Relaxed structures: MgPb4S4Se

In MgPb4S4Se, every Mg atom was replaced by Zn or Cd. Each began in the structure of MgPb4S4Se, and the atoms and the lattice relaxed within its symmetry.

MgPb4S4Se (R3m), relaxed in PBEsol (VASP):
{"group": "R3m", "cell": {"a": 4.1, "c": 50.716}, "sites": [["Mg", "3a", 0, 0, 0.6023], ["Pb", "3a", 0, 0, 0.2023], ["Pb", "3a", 0, 0, 0.3989], ["Pb", "3a", 0, 0, 0.8007], ["Pb", "3a", 0, 0, 0.9972], ["S", "3a", 0, 0, 0.0993], ["S", "3a", 0, 0, 0.2945], ["S", "3a", 0, 0, 0.5011], ["S", "3a", 0, 0, 0.6975], ["Se", "3a", 0, 0, 0.9063]]}

MgPb4S4Se (R3m), relaxed in r2SCAN (VASP):
{"group": "R3m", "cell": {"a": 4.136, "c": 51.417}, "sites": [["Mg", "3a", 0, 0, 0.6023], ["Pb", "3a", 0, 0, 0.2026], ["Pb", "3a", 0, 0, 0.399], ["Pb", "3a", 0, 0, 0.8009], ["Pb", "3a", 0, 0, 0.9971], ["S", "3a", 0, 0, 0.0992], ["S", "3a", 0, 0, 0.2942], ["S", "3a", 0, 0, 0.5011], ["S", "3a", 0, 0, 0.6973], ["Se", "3a", 0, 0, 0.9063]]}

ZnPb4S4Se (R3m), unstable to distortion according to a learned potential, relaxed in HSE06 (VASP):
{"group": "R3m", "cell": {"a": 4.111, "c": 51.9}, "sites": [["Pb", "3a", 0, 0, 0.2011], ["Pb", "3a", 0, 0, 0.396], ["Pb", "3a", 0, 0, 0.7986], ["Pb", "3a", 0, 0, 0.9935], ["S", "3a", 0, 0, 0.102], ["S", "3a", 0, 0, 0.2968], ["S", "3a", 0, 0, 0.5045], ["S", "3a", 0, 0, 0.6994], ["Se", "3a", 0, 0, 0.9107], ["Zn", "3a", 0, 0, 0.5974]]}

ZnPb4S4Se (R3m), unstable to distortion according to a learned potential, relaxed in PBEsol (VASP):
{"group": "R3m", "cell": {"a": 4.073, "c": 50.278}, "sites": [["Pb", "3a", 0, 0, 0.005], ["Pb", "3a", 0, 0, 0.1995], ["Pb", "3a", 0, 0, 0.6023], ["Pb", "3a", 0, 0, 0.7969], ["S", "3a", 0, 0, 0.3029], ["S", "3a", 0, 0, 0.4973], ["S", "3a", 0, 0, 0.7061], ["S", "3a", 0, 0, 0.9001], ["Se", "3a", 0, 0, 0.0911], ["Zn", "3a", 0, 0, 0.399]]}

ZnPb4S4Se (R3m), unstable to distortion according to a learned potential, relaxed in r2SCAN (VASP):
{"group": "R3m", "cell": {"a": 4.112, "c": 51.91}, "sites": [["Pb", "3a", 0, 0, 0.0064], ["Pb", "3a", 0, 0, 0.2012], ["Pb", "3a", 0, 0, 0.6038], ["Pb", "3a", 0, 0, 0.7986], ["S", "3a", 0, 0, 0.3009], ["S", "3a", 0, 0, 0.4956], ["S", "3a", 0, 0, 0.7036], ["S", "3a", 0, 0, 0.8982], ["Se", "3a", 0, 0, 0.0894], ["Zn", "3a", 0, 0, 0.4023]]}

CdPb4S4Se (R3m), relaxed in PBEsol (VASP):
{"group": "R3m", "cell": {"a": 4.136, "c": 50.516}, "sites": [["Cd", "3a", 0, 0, 0.3979], ["Pb", "3a", 0, 0, 0.0023], ["Pb", "3a", 0, 0, 0.1997], ["Pb", "3a", 0, 0, 0.6011], ["Pb", "3a", 0, 0, 0.7985], ["S", "3a", 0, 0, 0.302], ["S", "3a", 0, 0, 0.4993], ["S", "3a", 0, 0, 0.7037], ["S", "3a", 0, 0, 0.9006], ["Se", "3a", 0, 0, 0.0949]]}

CdPb4S4Se (R3m), held on the lattice of MgPb4S4Se, relaxed in HSE06 (VASP):
{"group": "R3m", "cell": {"a": 4.131, "c": 51.259}, "sites": [["Cd", "3a", 0, 0, 0.3979], ["Pb", "3a", 0, 0, 0.0022], ["Pb", "3a", 0, 0, 0.1996], ["Pb", "3a", 0, 0, 0.601], ["Pb", "3a", 0, 0, 0.7984], ["S", "3a", 0, 0, 0.302], ["S", "3a", 0, 0, 0.4994], ["S", "3a", 0, 0, 0.7036], ["S", "3a", 0, 0, 0.9007], ["Se", "3a", 0, 0, 0.0953]]}

CdPb4S4Se (R3m), held on the lattice of MgPb4S4Se, relaxed in PBEsol (VASP):
{"group": "R3m", "cell": {"a": 4.1, "c": 50.716}, "sites": [["Cd", "3a", 0, 0, 0.6022], ["Pb", "3a", 0, 0, 0.2015], ["Pb", "3a", 0, 0, 0.399], ["Pb", "3a", 0, 0, 0.8003], ["Pb", "3a", 0, 0, 0.9977], ["S", "3a", 0, 0, 0.0994], ["S", "3a", 0, 0, 0.2962], ["S", "3a", 0, 0, 0.5007], ["S", "3a", 0, 0, 0.698], ["Se", "3a", 0, 0, 0.9051]]}

CdPb4S4Se (R3m), held on the lattice of MgPb4S4Se, relaxed in r2SCAN (VASP):
{"group": "R3m", "cell": {"a": 4.136, "c": 51.42}, "sites": [["Cd", "3a", 0, 0, 0.3979], ["Pb", "3a", 0, 0, 0.0023], ["Pb", "3a", 0, 0, 0.1996], ["Pb", "3a", 0, 0, 0.601], ["Pb", "3a", 0, 0, 0.7984], ["S", "3a", 0, 0, 0.302], ["S", "3a", 0, 0, 0.4993], ["S", "3a", 0, 0, 0.7037], ["S", "3a", 0, 0, 0.9006], ["Se", "3a", 0, 0, 0.0951]]}
